Relaxed structures: RbAgO2

Films of RbAgO2 with (100) faces were cut to different thicknesses. Each has the bulk's composition, and bare surfaces. Indices refer to the conventional cell of the ordered crystal (Cmcm). The in-plane lattice was held at the bulk's, and all atoms relaxed.

RbAgO2 (Cmcm), relaxed in r2SCAN+rVV10 (doubtful: it relaxed to a cell whose proportions differ from the given one's by over 8%):
{"group": "Cmcm", "cell": {"a": 4.365, "b": 12.498, "c": 5.934}, "sites": [["Ag", "4c", 0, 0.4973, 0.75], ["O", "8f", 0, 0.3929, 0.0054], ["Rb", "4c", 0, 0.206, 0.75]]}

The (100) surface of RbAgO2 (Cmcm), 4.6 Å film, relaxed in HSE06:
16
Lattice="12.4215 0 0 0 5.9066 0 0 0 15.3235" pbc="T T F"
Rb 3.325 1.477 6.283
Rb 9.096 4.43 6.283
O 11.107 0.006 7.286
Ag 0.005 1.477 7.267
O 11.107 2.947 7.286
O 1.314 2.959 7.286
Ag 12.417 4.43 7.267
O 1.314 5.901 7.286
O 4.896 0.006 8.037
O 4.896 2.947 8.037
O 7.525 2.959 8.037
O 7.525 5.901 8.037
Ag 6.215 1.477 8.056
Ag 6.206 4.43 8.056
Rb 9.536 1.477 9.04
Rb 2.885 4.43 9.04

The (100) surface of RbAgO2 (Cmcm), 4.6 Å film, relaxed in PBEsol:
16
Lattice="12.2226 0 0 0 5.924 0 0 0 15.3235" pbc="T T F"
Rb 3.301 1.481 6.286
Rb 8.921 4.443 6.286
Ag 0.007 1.481 7.232
Ag 12.215 4.443 7.232
O 10.9 0.009 7.252
O 1.322 2.971 7.252
O 10.9 2.953 7.252
O 1.322 5.915 7.252
O 4.789 0.009 8.071
Ag 6.118 1.481 8.092
O 4.789 2.953 8.071
O 7.434 2.971 8.071
Ag 6.104 4.443 8.092
O 7.434 5.915 8.071
Rb 9.413 1.481 9.037
Rb 2.81 4.443 9.037

The (100) surface of RbAgO2 (Cmcm), 4.6 Å film, relaxed in r2SCAN:
16
Lattice="12.432 0 0 0 5.9417 0 0 0 15.3235" pbc="T T F"
Rb 3.33 1.485 6.278
Rb 9.102 4.456 6.278
O 11.103 0.007 7.295
Ag 0.006 1.485 7.277
O 1.329 2.978 7.295
O 11.103 2.963 7.295
Ag 12.426 4.456 7.277
O 1.329 5.934 7.295
O 4.887 0.007 8.029
Ag 6.222 1.485 8.047
O 4.887 2.963 8.029
O 7.546 2.978 8.029
Ag 6.21 4.456 8.047
O 7.546 5.934 8.029
Rb 9.546 1.485 9.045
Rb 2.886 4.456 9.045

The (100) surface of RbAgO2 (Cmcm), 4.6 Å film, relaxed in r2SCAN+rVV10:
16
Lattice="12.5018 0 0 0 5.9333 0 0 0 15.3235" pbc="T T F"
Rb 3.231 1.483 6.266
Rb 9.271 4.45 6.266
O 11.172 0.004 7.489
Ag 0.003 1.483 7.481
O 1.329 2.97 7.489
O 11.172 2.963 7.489
Ag 12.499 4.45 7.481
O 1.329 5.93 7.489
O 4.922 0.004 7.834
Ag 6.254 1.483 7.842
O 4.922 2.963 7.834
O 7.58 2.97 7.834
Ag 6.248 4.45 7.842
O 7.58 5.93 7.834
Rb 9.482 1.483 9.057
Rb 3.02 4.45 9.057

The (100) surface of RbAgO2 (Cmcm), 7.0 Å film, relaxed in HSE06:
24
Lattice="12.4215 0 0 0 5.9066 0 0 0 17.6469" pbc="T T F"
Ag 0.005 1.477 6.532
Rb 3.505 1.477 6.535
Rb 8.916 4.43 6.535
Ag 12.416 4.43 6.532
O 11.098 0.007 6.575
O 11.098 2.946 6.575
O 1.324 2.96 6.575
O 1.324 5.9 6.575
O 4.886 0.033 8.823
Ag 6.24 1.477 8.823
Rb 9.984 1.477 8.823
O 4.886 2.92 8.823
O 7.536 2.987 8.823
Rb 2.437 4.43 8.823
Ag 6.182 4.43 8.823
O 7.536 5.873 8.823
O 11.098 0.007 11.072
Ag 0.005 1.477 11.115
Rb 3.505 1.477 11.112
O 11.098 2.946 11.072
O 1.324 2.96 11.072
Rb 8.916 4.43 11.112
Ag 12.416 4.43 11.115
O 1.324 5.9 11.072

The (100) surface of RbAgO2 (Cmcm), 7.0 Å film, relaxed in PBEsol:
24
Lattice="12.2226 0 0 0 5.924 0 0 0 17.6469" pbc="T T F"
O 10.891 0.012 6.6
Ag 0.01 1.481 6.561
Rb 3.467 1.481 6.569
O 1.331 2.974 6.6
O 10.891 2.95 6.6
Rb 8.756 4.443 6.569
Ag 12.213 4.443 6.561
O 1.331 5.912 6.6
O 4.778 0.038 8.823
Ag 6.147 1.481 8.823
Rb 9.831 1.481 8.823
O 4.778 2.924 8.823
O 7.444 3 8.823
Rb 2.392 4.443 8.823
Ag 6.076 4.443 8.823
O 7.444 5.886 8.823
O 10.891 0.012 11.047
O 1.331 2.974 11.047
O 10.891 2.95 11.047
O 1.331 5.912 11.047
Ag 0.01 1.481 11.086
Rb 3.467 1.481 11.078
Rb 8.756 4.443 11.078
Ag 12.213 4.443 11.086

The (100) surface of RbAgO2 (Cmcm), 7.0 Å film, relaxed in r2SCAN:
24
Lattice="12.432 0 0 0 5.9417 0 0 0 17.6469" pbc="T T F"
O 11.094 0.011 6.63
Ag 0.009 1.485 6.596
Rb 3.514 1.485 6.578
O 1.338 2.982 6.63
O 11.094 2.96 6.63
Rb 8.918 4.456 6.578
Ag 12.423 4.456 6.596
O 1.338 5.931 6.63
O 4.877 0.037 8.823
Ag 6.25 1.485 8.823
Rb 9.973 1.485 8.823
O 4.877 2.934 8.823
O 7.555 3.008 8.823
Rb 2.459 4.456 8.823
Ag 6.182 4.456 8.823
O 7.555 5.905 8.823
O 11.094 0.011 11.017
O 1.338 2.982 11.017
O 11.094 2.96 11.017
O 1.338 5.931 11.017
Ag 0.009 1.485 11.051
Rb 3.514 1.485 11.069
Rb 8.918 4.456 11.069
Ag 12.423 4.456 11.051

The (100) surface of RbAgO2 (Cmcm), 7.0 Å film, relaxed in r2SCAN+rVV10:
24
Lattice="12.5018 0 0 0 5.9333 0 0 0 17.6469" pbc="T T F"
Rb 3.509 1.483 6.632
Rb 8.993 4.45 6.632
O 11.164 0.01 6.719
Ag 0.009 1.483 6.695
O 1.338 2.977 6.719
O 11.164 2.957 6.719
Ag 12.492 4.45 6.695
O 1.338 5.923 6.719
O 4.912 0.039 8.823
Ag 6.286 1.483 8.823
Rb 9.98 1.483 8.823
O 4.912 2.928 8.823
O 7.59 3.006 8.823
Rb 2.522 4.45 8.823
Ag 6.216 4.45 8.823
O 7.59 5.894 8.823
O 11.164 0.01 10.928
O 1.338 2.977 10.928
O 11.164 2.957 10.928
O 1.338 5.923 10.928
Ag 0.009 1.483 10.952
Rb 3.509 1.483 11.015
Rb 8.993 4.45 11.015
Ag 12.492 4.45 10.952

The (100) surface of RbAgO2 (Cmcm), 9.3 Å film, relaxed in HSE06:
32
Lattice="12.4215 0 0 0 5.9066 0 0 0 19.9704" pbc="T T F"
Rb 3.495 1.477 6.433
Rb 8.927 4.43 6.433
Ag 0.006 1.477 6.737
Ag 12.415 4.43 6.737
O 11.101 0.008 6.776
O 11.101 2.945 6.776
O 1.321 2.961 6.776
O 1.321 5.899 6.776
O 4.886 0.03 8.56
Ag 6.239 1.477 8.569
O 4.886 2.924 8.56
O 7.536 2.983 8.56
Ag 6.183 4.43 8.569
O 7.536 5.877 8.56
Rb 9.914 1.477 8.944
Rb 2.507 4.43 8.944
Rb 3.704 1.477 11.027
Rb 8.718 4.43 11.027
O 11.096 0.03 11.41
Ag 0.028 1.477 11.401
O 11.096 2.924 11.41
O 1.325 2.983 11.41
Ag 12.394 4.43 11.401
O 1.325 5.877 11.41
O 4.89 0.008 13.195
Ag 6.217 1.477 13.234
O 4.89 2.945 13.195
O 7.532 2.961 13.195
Ag 6.204 4.43 13.234
O 7.532 5.899 13.195
Rb 9.705 1.477 13.538
Rb 2.716 4.43 13.538

The (100) surface of RbAgO2 (Cmcm), 9.3 Å film, relaxed in PBEsol:
32
Lattice="12.2226 0 0 0 5.924 0 0 0 19.9704" pbc="T T F"
Rb 3.456 1.481 6.481
Rb 8.766 4.443 6.481
O 10.894 0.012 6.818
Ag 0.01 1.481 6.783
O 10.894 2.95 6.818
O 1.328 2.974 6.818
Ag 12.212 4.443 6.783
O 1.328 5.912 6.818
O 4.778 0.034 8.596
Ag 6.145 1.481 8.606
O 4.778 2.928 8.596
O 7.444 2.996 8.596
Ag 6.077 4.443 8.606
O 7.444 5.89 8.596
Rb 9.763 1.481 8.969
Rb 2.46 4.443 8.969
Rb 3.651 1.481 11.001
Rb 8.571 4.443 11.001
O 10.89 0.034 11.374
Ag 0.034 1.481 11.364
O 10.89 2.928 11.374
O 1.333 2.996 11.374
Ag 12.189 4.443 11.364
O 1.333 5.89 11.374
O 4.783 0.012 13.152
Ag 6.122 1.481 13.188
O 4.783 2.95 13.152
O 7.44 2.974 13.152
Ag 6.101 4.443 13.188
O 7.44 5.912 13.152
Rb 9.567 1.481 13.489
Rb 2.655 4.443 13.489

The (100) surface of RbAgO2 (Cmcm), 9.3 Å film, relaxed in r2SCAN:
32
Lattice="12.432 0 0 0 5.9417 0 0 0 19.9704" pbc="T T F"
Rb 3.494 1.485 6.497
Rb 8.938 4.456 6.497
O 11.097 0.01 6.912
Ag 0.009 1.485 6.883
O 1.335 2.981 6.912
O 11.097 2.961 6.912
Ag 12.423 4.456 6.883
O 1.335 5.931 6.912
O 4.877 0.033 8.588
Ag 6.249 1.485 8.603
O 4.877 2.938 8.588
O 7.555 3.004 8.588
Ag 6.183 4.456 8.603
O 7.555 5.908 8.588
Rb 9.895 1.485 9.023
Rb 2.537 4.456 9.023
Rb 3.679 1.485 10.948
Rb 8.754 4.456 10.948
O 11.093 0.033 11.383
Ag 0.033 1.485 11.368
O 11.093 2.938 11.383
O 1.339 3.004 11.383
Ag 12.4 4.456 11.368
O 1.339 5.908 11.383
O 4.881 0.01 13.059
Ag 6.225 1.485 13.087
O 4.881 2.961 13.059
O 7.551 2.981 13.059
Ag 6.207 4.456 13.087
O 7.551 5.931 13.059
Rb 9.71 1.485 13.474
Rb 2.722 4.456 13.474

The (100) surface of RbAgO2 (Cmcm), 9.3 Å film, relaxed in r2SCAN+rVV10:
32
Lattice="12.5018 0 0 0 5.9333 0 0 0 19.9704" pbc="T T F"
Rb 3.468 1.483 6.596
Rb 9.033 4.45 6.596
Ag 0.008 1.483 7.145
Ag 12.494 4.45 7.145
O 11.167 0.007 7.159
O 1.335 2.974 7.159
O 11.167 2.96 7.159
O 1.335 5.926 7.159
O 4.913 0.035 8.598
Ag 6.284 1.483 8.621
O 4.913 2.932 8.598
O 7.589 3.001 8.598
Ag 6.217 4.45 8.621
O 7.589 5.899 8.598
Rb 9.872 1.483 9.144
Rb 2.63 4.45 9.144
Rb 3.621 1.483 10.826
Rb 8.881 4.45 10.826
Ag 0.033 1.483 11.35
Ag 12.468 4.45 11.35
O 11.164 0.035 11.373
O 11.164 2.932 11.373
O 1.338 3.001 11.373
O 1.338 5.899 11.373
O 4.916 0.007 12.811
Ag 6.259 1.483 12.825
O 4.916 2.96 12.811
O 7.586 2.974 12.811
Ag 6.243 4.45 12.825
O 7.586 5.926 12.811
Rb 9.719 1.483 13.375
Rb 2.782 4.45 13.375

The (100) surface of RbAgO2 (Cmcm), 11.6 Å film, relaxed in HSE06:
40
Lattice="12.4215 0 0 0 5.9066 0 0 0 22.2939" pbc="T T F"
Rb 3.508 1.477 6.465
Rb 8.913 4.43 6.465
O 11.099 0.008 6.61
Ag 0.006 1.477 6.568
O 11.099 2.946 6.61
O 1.322 2.961 6.61
Ag 12.416 4.43 6.568
O 1.322 5.899 6.61
O 4.886 0.032 8.681
Ag 6.24 1.477 8.683
O 4.886 2.921 8.681
O 7.535 2.985 8.681
Ag 6.182 4.43 8.683
O 7.535 5.875 8.681
Rb 9.94 1.477 8.815
Rb 2.481 4.43 8.815
O 11.093 0.025 11.147
Ag 0.027 1.477 11.147
Rb 3.705 1.477 11.147
O 11.093 2.928 11.147
O 1.328 2.979 11.147
Rb 8.717 4.43 11.147
Ag 12.395 4.43 11.147
O 1.328 5.881 11.147
Rb 9.94 1.477 13.479
Rb 2.481 4.43 13.479
O 4.886 0.032 13.613
Ag 6.24 1.477 13.611
O 4.886 2.921 13.613
O 7.535 2.985 13.613
Ag 6.182 4.43 13.611
O 7.535 5.875 13.613
O 11.099 0.008 15.684
Ag 0.006 1.477 15.726
O 11.099 2.946 15.684
O 1.322 2.961 15.684
Ag 12.416 4.43 15.726
O 1.322 5.899 15.684
Rb 3.508 1.477 15.829
Rb 8.913 4.43 15.829

The (100) surface of RbAgO2 (Cmcm), 11.6 Å film, relaxed in PBEsol:
40
Lattice="12.2226 0 0 0 5.924 0 0 0 22.2939" pbc="T T F"
Rb 3.47 1.481 6.533
Rb 8.753 4.443 6.533
Ag 0.01 1.481 6.632
Ag 12.212 4.443 6.632
O 10.893 0.012 6.669
O 10.893 2.95 6.669
O 1.33 2.974 6.669
O 1.33 5.912 6.669
O 4.779 0.037 8.725
Ag 6.146 1.481 8.728
O 4.779 2.925 8.725
O 7.444 2.999 8.725
Ag 6.076 4.443 8.728
O 7.444 5.887 8.725
Rb 9.787 1.481 8.851
Rb 2.436 4.443 8.851
O 10.887 0.029 11.147
Ag 0.032 1.481 11.147
Rb 3.655 1.481 11.147
O 10.887 2.933 11.147
O 1.336 2.991 11.147
Rb 8.567 4.443 11.147
Ag 12.19 4.443 11.147
O 1.336 5.895 11.147
Rb 9.787 1.481 13.443
Rb 2.436 4.443 13.443
O 4.779 0.037 13.569
Ag 6.146 1.481 13.566
O 4.779 2.925 13.569
O 7.444 2.999 13.569
Ag 6.076 4.443 13.566
O 7.444 5.887 13.569
O 10.893 0.012 15.625
O 10.893 2.95 15.625
O 1.33 2.974 15.625
O 1.33 5.912 15.625
Ag 0.01 1.481 15.662
Ag 12.212 4.443 15.662
Rb 3.47 1.481 15.761
Rb 8.753 4.443 15.761

The (100) surface of RbAgO2 (Cmcm), 11.6 Å film, relaxed in r2SCAN:
40
Lattice="12.432 0 0 0 5.9417 0 0 0 22.2939" pbc="T T F"
Rb 3.517 1.485 6.573
Rb 8.915 4.456 6.573
O 11.095 0.011 6.734
Ag 0.009 1.485 6.701
O 1.337 2.982 6.734
O 11.095 2.96 6.734
Ag 12.423 4.456 6.701
O 1.337 5.931 6.734
O 4.877 0.036 8.757
Ag 6.25 1.485 8.764
O 4.877 2.935 8.757
O 7.555 3.007 8.757
Ag 6.182 4.456 8.764
O 7.555 5.905 8.757
Rb 9.931 1.485 8.887
Rb 2.501 4.456 8.887
O 11.09 0.028 11.147
Ag 0.031 1.485 11.147
Rb 3.699 1.485 11.147
O 11.09 2.943 11.147
O 1.342 2.998 11.147
Rb 8.733 4.456 11.147
Ag 12.401 4.456 11.147
O 1.342 5.914 11.147
Rb 9.931 1.485 13.407
Rb 2.501 4.456 13.407
O 4.877 0.036 13.537
Ag 6.25 1.485 13.53
O 4.877 2.935 13.537
O 7.555 3.007 13.537
Ag 6.182 4.456 13.53
O 7.555 5.905 13.537
O 11.095 0.011 15.56
Ag 0.009 1.485 15.593
O 1.337 2.982 15.56
O 11.095 2.96 15.56
Ag 12.423 4.456 15.593
O 1.337 5.931 15.56
Rb 3.517 1.485 15.72
Rb 8.915 4.456 15.72

The (100) surface of RbAgO2 (Cmcm), 11.6 Å film, relaxed in r2SCAN+rVV10:
40
Lattice="12.5018 0 0 0 5.9333 0 0 0 22.2939" pbc="T T F"
Rb 3.511 1.483 6.731
Rb 8.991 4.45 6.731
O 11.165 0.01 6.933
Ag 0.01 1.483 6.911
O 1.337 2.977 6.933
O 11.165 2.957 6.933
Ag 12.492 4.45 6.911
O 1.337 5.923 6.933
O 4.913 0.038 8.859
Ag 6.286 1.483 8.871
O 4.913 2.929 8.859
O 7.589 3.005 8.859
Ag 6.215 4.45 8.871
O 7.589 5.895 8.859
Rb 9.938 1.483 8.993
Rb 2.564 4.45 8.993
O 11.16 0.027 11.147
Ag 0.032 1.483 11.147
Rb 3.678 1.483 11.147
O 11.16 2.94 11.147
O 1.342 2.993 11.147
Rb 8.824 4.45 11.147
Ag 12.47 4.45 11.147
O 1.342 5.907 11.147
Rb 9.938 1.483 13.301
Rb 2.564 4.45 13.301
O 4.913 0.038 13.435
Ag 6.286 1.483 13.423
O 4.913 2.929 13.435
O 7.589 3.005 13.435
Ag 6.215 4.45 13.423
O 7.589 5.895 13.435
O 11.165 0.01 15.361
Ag 0.01 1.483 15.383
O 1.337 2.977 15.361
O 11.165 2.957 15.361
Ag 12.492 4.45 15.383
O 1.337 5.923 15.361
Rb 3.511 1.483 15.563
Rb 8.991 4.45 15.563
